Relaxed structures: FePt4Zn

In FePt4Zn, every Fe atom was replaced by Cr, Mn or Ru. Each began in the structure of FePt4Zn, and the atoms and the lattice relaxed within its symmetry.

FePt4Zn (P4/mmm), spin-polarized, relaxed in SOGGA11 (VASP):
{"group": "P4/mmm", "cell": {"a": 2.761, "c": 11.49}, "sites": [["Fe", "1a", 0, 0, 0], ["Pt", "2g", 0, 0, 0.3373], ["Pt", "2h", 0.5, 0.5, 0.1588], ["Zn", "1d", 0.5, 0.5, 0.5]]}

FePt4Zn (P4/mmm), spin-polarized, relaxed in HSE06 (our DFT code):
{"group": "P4/mmm", "cell": {"a": 2.748, "c": 11.552}, "sites": [["Fe", "1a", 0, 0, 0], ["Pt", "2g", 0, 0, 0.3416], ["Pt", "2h", 0.5, 0.5, 0.1611], ["Zn", "1d", 0.5, 0.5, 0.5]]}

CrPt4Zn (P4/mmm), spin-polarized, not the ground state, relaxed in SOGGA11 (VASP):
{"group": "P4/mmm", "cell": {"a": 2.746, "c": 11.509}, "sites": [["Cr", "1a", 0, 0, 0], ["Pt", "2g", 0, 0, 0.3371], ["Pt", "2h", 0.5, 0.5, 0.156], ["Zn", "1d", 0.5, 0.5, 0.5]]}

CrPt4Zn (P4/mmm), spin-polarized, not the ground state, relaxed in HSE06 (our DFT code) (doubtful):
{"group": "P4/mmm", "cell": {"a": 2.778, "c": 11.415}, "sites": [["Cr", "1a", 0, 0, 0], ["Pt", "2g", 0, 0, 0.3422], ["Pt", "2h", 0.5, 0.5, 0.1604], ["Zn", "1d", 0.5, 0.5, 0.5]]}

MnPt4Zn (P4/mmm), spin-polarized, not the ground state, relaxed in SOGGA11 (VASP):
{"group": "P4/mmm", "cell": {"a": 2.793, "c": 11.449}, "sites": [["Mn", "1a", 0, 0, 0], ["Pt", "2g", 0, 0, 0.3394], ["Pt", "2h", 0.5, 0.5, 0.162], ["Zn", "1d", 0.5, 0.5, 0.5]]}

MnPt4Zn (P4/mmm), spin-polarized, not the ground state, relaxed in HSE06 (our DFT code):
{"group": "P4/mmm", "cell": {"a": 2.787, "c": 11.479}, "sites": [["Mn", "1a", 0, 0, 0], ["Pt", "2g", 0, 0, 0.3438], ["Pt", "2h", 0.5, 0.5, 0.1651], ["Zn", "1d", 0.5, 0.5, 0.5]]}

RuPt4Zn (P4/mmm), relaxed in SOGGA11 (VASP):
{"group": "P4/mmm", "cell": {"a": 2.766, "c": 11.538}, "sites": [["Pt", "2g", 0, 0, 0.3383], ["Pt", "2h", 0.5, 0.5, 0.1612], ["Ru", "1a", 0, 0, 0], ["Zn", "1d", 0.5, 0.5, 0.5]]}

RuPt4Zn (P4/mmm), relaxed in HSE06 (our DFT code):
{"group": "P4/mmm", "cell": {"a": 2.751, "c": 11.503}, "sites": [["Pt", "2g", 0, 0, 0.3416], ["Pt", "2h", 0.5, 0.5, 0.1605], ["Ru", "1a", 0, 0, 0], ["Zn", "1d", 0.5, 0.5, 0.5]]}
